Relaxed structures: CdCN2

Films of CdCN2 with (11-20) faces were cut to different thicknesses. Each has the bulk's composition, and bare surfaces. The in-plane lattice was held at the bulk's, and all atoms relaxed.

CdCN2 (R-3m), relaxed in r2SCAN+D3(BJ):
{"group": "R-3m", "cell": {"a": 3.527, "c": 14.546}, "sites": [["C", "3b", 0, 0, 0.5], ["Cd", "3a", 0, 0, 0], ["N", "6c", 0, 0, 0.4157]]}

The (11-20) surface of CdCN2 (R-3m), 5.3 Å film, relaxed in HSE06:
12
Lattice="5.2525 -0.024 0 -2.4 5.6981 0 0 0 16.5264" pbc="T T F"
C 2.626 -0.012 6.491
N 3.615 0.711 6.522
N -0.762 4.963 6.522
Cd -1.2 2.849 6.593
Cd 0 0 8.263
N 0.357 2.255 8.263
C 1.426 2.837 8.263
N 2.496 3.419 8.263
Cd -1.2 2.849 9.933
C 2.626 -0.012 10.035
N 3.615 0.711 10.004
N -0.762 4.963 10.004

The (11-20) surface of CdCN2 (R-3m), 5.3 Å film, relaxed in PBEsol:
12
Lattice="5.2447 -0.0003 0 -2.371 5.6294 0 0 0 16.5264" pbc="T T F"
C 2.622 0 6.514
N 3.627 0.717 6.548
N -0.753 4.912 6.548
Cd -1.186 2.815 6.606
Cd 0 0 8.263
N 0.356 2.233 8.263
C 1.437 2.815 8.263
N 2.518 3.397 8.263
Cd -1.186 2.815 9.92
C 2.622 0 10.012
N 3.627 0.717 9.978
N -0.753 4.912 9.978

The (11-20) surface of CdCN2 (R-3m), 5.3 Å film, relaxed in r2SCAN:
12
Lattice="5.2641 -0.0053 0 -2.3851 5.6629 0 0 0 16.5264" pbc="T T F"
C 2.632 -0.003 6.51
N 3.635 0.707 6.54
N -0.756 4.95 6.54
Cd -1.193 2.831 6.597
Cd 0 0 8.263
N 0.362 2.253 8.263
C 1.439 2.829 8.263
N 2.517 3.405 8.263
Cd -1.193 2.831 9.929
C 2.632 -0.003 10.016
N 3.635 0.707 9.987
N -0.756 4.95 9.987

The (11-20) surface of CdCN2 (R-3m), 5.3 Å film, relaxed in r2SCAN+D3(BJ):
12
Lattice="5.259 0.0056 0 -2.3712 5.6297 0 0 0 16.5264" pbc="T T F"
C 2.63 0.003 6.507
N 3.636 0.707 6.535
N -0.748 4.928 6.535
Cd -1.186 2.815 6.593
Cd 0 0 8.263
N 0.365 2.245 8.263
C 1.444 2.818 8.263
N 2.523 3.391 8.263
Cd -1.186 2.815 9.934
C 2.63 0.003 10.02
N 3.636 0.707 9.991
N -0.748 4.928 9.991

The (11-20) surface of CdCN2 (R-3m), 8.8 Å film, relaxed in HSE06:
20
Lattice="5.2525 -0.024 0 -2.4 5.6981 0 0 0 20.0528" pbc="T T F"
C 2.626 -0.012 6.473
N 3.626 0.695 6.499
N -0.773 4.979 6.499
Cd -1.2 2.849 6.614
Cd 0 0 8.16
N 0.329 2.303 8.267
C 1.426 2.837 8.266
N 2.523 3.371 8.267
C 2.626 -0.012 10.026
N 3.745 0.489 10.026
Cd -1.2 2.849 10.026
N -0.892 5.185 10.026
N 0.329 2.303 11.785
C 1.426 2.837 11.787
N 2.523 3.371 11.785
Cd 0 0 11.892
Cd -1.2 2.849 13.439
C 2.626 -0.012 13.58
N 3.626 0.695 13.553
N -0.773 4.979 13.553

The (11-20) surface of CdCN2 (R-3m), 8.8 Å film, relaxed in PBEsol:
20
Lattice="5.2447 -0.0003 0 -2.371 5.6294 0 0 0 20.0528" pbc="T T F"
C 2.622 0 6.518
N 3.636 0.705 6.547
N -0.762 4.924 6.547
Cd -1.186 2.815 6.646
Cd 0 0 8.19
N 0.329 2.279 8.293
C 1.437 2.815 8.293
N 2.544 3.35 8.293
C 2.622 0 10.026
N 3.753 0.498 10.026
Cd -1.186 2.815 10.026
N -0.88 5.131 10.026
N 0.329 2.279 11.76
C 1.437 2.815 11.76
N 2.544 3.35 11.76
Cd 0 0 11.863
Cd -1.186 2.815 13.407
C 2.622 0 13.535
N 3.636 0.705 13.506
N -0.762 4.924 13.506

The (11-20) surface of CdCN2 (R-3m), 8.8 Å film, relaxed in r2SCAN:
20
Lattice="5.2641 -0.0053 0 -2.3851 5.6629 0 0 0 20.0528" pbc="T T F"
C 2.632 -0.003 6.503
N 3.643 0.696 6.528
N -0.764 4.962 6.528
Cd -1.193 2.831 6.627
Cd 0 0 8.181
N 0.337 2.297 8.282
C 1.439 2.829 8.282
N 2.542 3.36 8.282
C 2.632 -0.003 10.026
N 3.757 0.493 10.026
Cd -1.193 2.831 10.026
N -0.878 5.164 10.026
N 0.337 2.297 11.771
C 1.439 2.829 11.771
N 2.542 3.36 11.771
Cd 0 0 11.872
Cd -1.193 2.831 13.426
C 2.632 -0.003 13.55
N 3.643 0.696 13.525
N -0.764 4.962 13.525

The (11-20) surface of CdCN2 (R-3m), 8.8 Å film, relaxed in r2SCAN+D3(BJ):
20
Lattice="5.259 0.0056 0 -2.3712 5.6297 0 0 0 20.0528" pbc="T T F"
C 2.63 0.003 6.508
N 3.643 0.696 6.532
N -0.756 4.939 6.532
Cd -1.186 2.815 6.629
Cd 0 0 8.189
N 0.341 2.288 8.288
C 1.444 2.818 8.289
N 2.547 3.347 8.288
C 2.63 0.003 10.026
N 3.755 0.496 10.026
Cd -1.186 2.815 10.026
N -0.867 5.14 10.026
N 0.341 2.288 11.765
C 1.444 2.818 11.764
N 2.547 3.347 11.765
Cd 0 0 11.864
Cd -1.186 2.815 13.424
C 2.63 0.003 13.545
N 3.643 0.696 13.521
N -0.756 4.939 13.521

The (11-20) surface of CdCN2 (R-3m), 12.3 Å film, relaxed in HSE06:
28
Lattice="5.2525 -0.024 0 -2.4 5.6981 0 0 0 23.5792" pbc="T T F"
C 2.626 -0.012 6.448
N 3.626 0.695 6.473
N -0.774 4.979 6.473
Cd -1.2 2.849 6.608
Cd 0 0 8.116
N 0.329 2.304 8.256
C 1.426 2.837 8.254
N 2.524 3.37 8.256
C 2.626 -0.012 9.997
N 3.75 0.476 9.994
Cd -1.2 2.849 10.039
N -0.897 5.198 9.994
Cd 0 0 11.79
N 0.302 2.358 11.79
C 1.426 2.837 11.79
N 2.55 3.316 11.79
Cd -1.2 2.849 13.541
C 2.626 -0.012 13.582
N 3.75 0.476 13.585
N -0.897 5.198 13.585
N 0.329 2.304 15.323
C 1.426 2.837 15.325
N 2.524 3.37 15.323
Cd 0 0 15.464
Cd -1.2 2.849 16.971
C 2.626 -0.012 17.131
N 3.626 0.695 17.106
N -0.774 4.979 17.106

The (11-20) surface of CdCN2 (R-3m), 12.3 Å film, relaxed in PBEsol:
28
Lattice="5.2447 -0.0003 0 -2.371 5.6294 0 0 0 23.5792" pbc="T T F"
C 2.622 0 6.515
N 3.636 0.705 6.541
N -0.762 4.924 6.541
Cd -1.186 2.815 6.661
Cd 0 0 8.169
N 0.329 2.28 8.305
C 1.437 2.815 8.303
N 2.545 3.349 8.305
C 2.622 0 10.018
N 3.757 0.488 10.014
N -0.883 5.141 10.014
Cd -1.186 2.815 10.057
Cd 0 0 11.79
N 0.303 2.331 11.79
C 1.437 2.815 11.79
N 2.571 3.298 11.79
Cd -1.186 2.815 13.522
C 2.622 0 13.562
N 3.757 0.488 13.565
N -0.883 5.141 13.565
N 0.329 2.28 15.275
C 1.437 2.815 15.276
N 2.545 3.349 15.275
Cd 0 0 15.411
Cd -1.186 2.815 16.919
N 3.636 0.705 17.038
N -0.762 4.924 17.038
C 2.622 0 17.065

The (11-20) surface of CdCN2 (R-3m), 12.3 Å film, relaxed in r2SCAN:
28
Lattice="5.2641 -0.0053 0 -2.3851 5.6629 0 0 0 23.5792" pbc="T T F"
C 2.632 -0.003 6.489
N 3.643 0.696 6.512
N -0.764 4.962 6.512
Cd -1.193 2.831 6.631
Cd 0 0 8.148
N 0.336 2.298 8.283
C 1.439 2.829 8.281
N 2.543 3.359 8.283
C 2.632 -0.003 10.008
N 3.761 0.483 10.005
Cd -1.193 2.831 10.047
N -0.882 5.174 10.005
Cd 0 0 11.79
N 0.311 2.348 11.79
C 1.439 2.829 11.79
N 2.568 3.31 11.79
Cd -1.193 2.831 13.532
C 2.632 -0.003 13.571
N 3.761 0.483 13.575
N -0.882 5.174 13.575
N 0.336 2.298 15.296
C 1.439 2.829 15.298
N 2.543 3.359 15.296
Cd 0 0 15.431
Cd -1.193 2.831 16.948
C 2.632 -0.003 17.09
N 3.643 0.696 17.068
N -0.764 4.962 17.068

The (11-20) surface of CdCN2 (R-3m), 12.3 Å film, relaxed in r2SCAN+D3(BJ):
28
Lattice="5.259 0.0056 0 -2.3712 5.6297 0 0 0 23.5792" pbc="T T F"
C 2.63 0.003 6.504
N 3.643 0.696 6.526
N -0.755 4.939 6.526
Cd -1.186 2.815 6.643
Cd 0 0 8.167
N 0.34 2.289 8.299
C 1.444 2.818 8.298
N 2.547 3.346 8.299
C 2.63 0.003 10.016
N 3.758 0.487 10.012
N -0.871 5.149 10.012
Cd -1.186 2.815 10.054
Cd 0 0 11.79
N 0.316 2.337 11.79
C 1.444 2.818 11.79
N 2.571 3.298 11.79
Cd -1.186 2.815 13.525
C 2.63 0.003 13.564
N 3.758 0.487 13.567
N -0.871 5.149 13.567
N 0.34 2.289 15.28
C 1.444 2.818 15.281
N 2.547 3.346 15.28
Cd 0 0 15.412
Cd -1.186 2.815 16.936
C 2.63 0.003 17.075
N 3.643 0.696 17.053
N -0.755 4.939 17.053

The (11-20) surface of CdCN2 (R-3m), 15.9 Å film, relaxed in HSE06:
36
Lattice="5.2525 -0.024 0 -2.4 5.6981 0 0 0 27.1057" pbc="T T F"
C 2.626 -0.012 6.426
N 3.626 0.695 6.45
N -0.774 4.979 6.45
Cd -1.2 2.849 6.591
Cd 0 0 8.087
N 0.329 2.304 8.239
C 1.426 2.837 8.236
N 2.524 3.37 8.239
C 2.626 -0.012 9.97
N 3.749 0.476 9.966
Cd -1.2 2.849 10.028
N -0.897 5.198 9.966
Cd 0 0 11.747
N 0.301 2.359 11.778
C 1.426 2.837 11.778
N 2.552 3.315 11.778
C 2.626 -0.012 13.553
N 3.755 0.462 13.553
Cd -1.2 2.849 13.553
N -0.902 5.212 13.553
N 0.301 2.359 15.327
C 1.426 2.837 15.328
N 2.552 3.315 15.327
Cd 0 0 15.359
C 2.626 -0.012 17.136
N 3.749 0.476 17.14
Cd -1.2 2.849 17.078
N -0.897 5.198 17.14
N 0.329 2.304 18.867
C 1.426 2.837 18.869
N 2.524 3.37 18.867
Cd 0 0 19.019
Cd -1.2 2.849 20.514
C 2.626 -0.012 20.68
N 3.626 0.695 20.655
N -0.774 4.979 20.655

The (11-20) surface of CdCN2 (R-3m), 15.9 Å film, relaxed in PBEsol:
36
Lattice="5.2447 -0.0003 0 -2.371 5.6294 0 0 0 27.1057" pbc="T T F"
C 2.622 0 6.513
N 3.636 0.705 6.539
N -0.762 4.924 6.539
Cd -1.186 2.815 6.666
Cd 0 0 8.162
N 0.328 2.281 8.309
C 1.437 2.815 8.307
N 2.545 3.348 8.309
C 2.622 0 10.012
N 3.757 0.489 10.008
N -0.883 5.14 10.008
Cd -1.186 2.815 10.068
Cd 0 0 11.77
N 0.302 2.332 11.8
C 1.437 2.815 11.799
N 2.572 3.297 11.8
C 2.622 0 13.553
N 3.761 0.477 13.553
Cd -1.186 2.815 13.553
N -0.887 5.152 13.553
Cd 0 0 15.335
N 0.302 2.332 15.305
C 1.437 2.815 15.306
N 2.572 3.297 15.305
Cd -1.186 2.815 17.038
C 2.622 0 17.094
N 3.757 0.489 17.098
N -0.883 5.14 17.098
N 0.328 2.281 18.797
C 1.437 2.815 18.799
N 2.545 3.348 18.797
Cd 0 0 18.944
Cd -1.186 2.815 20.44
C 2.622 0 20.593
N 3.636 0.705 20.566
N -0.762 4.924 20.566

The (11-20) surface of CdCN2 (R-3m), 15.9 Å film, relaxed in r2SCAN:
36
Lattice="5.2641 -0.0053 0 -2.3851 5.6629 0 0 0 27.1057" pbc="T T F"
C 2.632 -0.003 6.477
N 3.643 0.696 6.499
N -0.764 4.962 6.499
Cd -1.193 2.831 6.626
Cd 0 0 8.131
N 0.336 2.298 8.277
C 1.439 2.829 8.275
N 2.543 3.359 8.277
C 2.632 -0.003 9.991
N 3.76 0.484 9.987
Cd -1.193 2.831 10.047
N -0.882 5.174 9.987
Cd 0 0 11.76
N 0.31 2.349 11.79
C 1.439 2.829 11.789
N 2.569 3.308 11.79
C 2.632 -0.003 13.553
N 3.765 0.472 13.553
Cd -1.193 2.831 13.553
N -0.886 5.186 13.553
Cd 0 0 15.346
N 0.31 2.349 15.316
C 1.439 2.829 15.317
N 2.569 3.308 15.316
C 2.632 -0.003 17.114
N 3.76 0.484 17.119
Cd -1.193 2.831 17.059
N -0.882 5.174 17.119
N 0.336 2.298 18.829
C 1.439 2.829 18.831
N 2.543 3.359 18.829
Cd 0 0 18.975
Cd -1.193 2.831 20.48
C 2.632 -0.003 20.629
N 3.643 0.696 20.606
N -0.764 4.962 20.606

The (11-20) surface of CdCN2 (R-3m), 15.9 Å film, relaxed in r2SCAN+D3(BJ):
36
Lattice="5.259 0.0056 0 -2.3712 5.6297 0 0 0 27.1057" pbc="T T F"
C 2.63 0.003 6.502
N 3.643 0.696 6.524
N -0.755 4.939 6.524
Cd -1.186 2.815 6.648
Cd 0 0 8.16
N 0.34 2.29 8.303
C 1.444 2.818 8.302
N 2.548 3.346 8.303
C 2.63 0.003 10.01
N 3.758 0.487 10.005
N -0.87 5.148 10.005
Cd -1.186 2.815 10.064
Cd 0 0 11.77
N 0.315 2.339 11.8
C 1.444 2.818 11.799
N 2.572 3.297 11.8
C 2.63 0.003 13.553
N 3.762 0.477 13.553
Cd -1.186 2.815 13.553
N -0.874 5.159 13.553
Cd 0 0 15.336
N 0.315 2.339 15.306
C 1.444 2.818 15.307
N 2.572 3.297 15.306
Cd -1.186 2.815 17.042
C 2.63 0.003 17.096
N 3.758 0.487 17.1
N -0.87 5.148 17.1
N 0.34 2.29 18.802
C 1.444 2.818 18.804
N 2.548 3.346 18.802
Cd 0 0 18.946
Cd -1.186 2.815 20.458
C 2.63 0.003 20.603
N 3.643 0.696 20.582
N -0.755 4.939 20.582
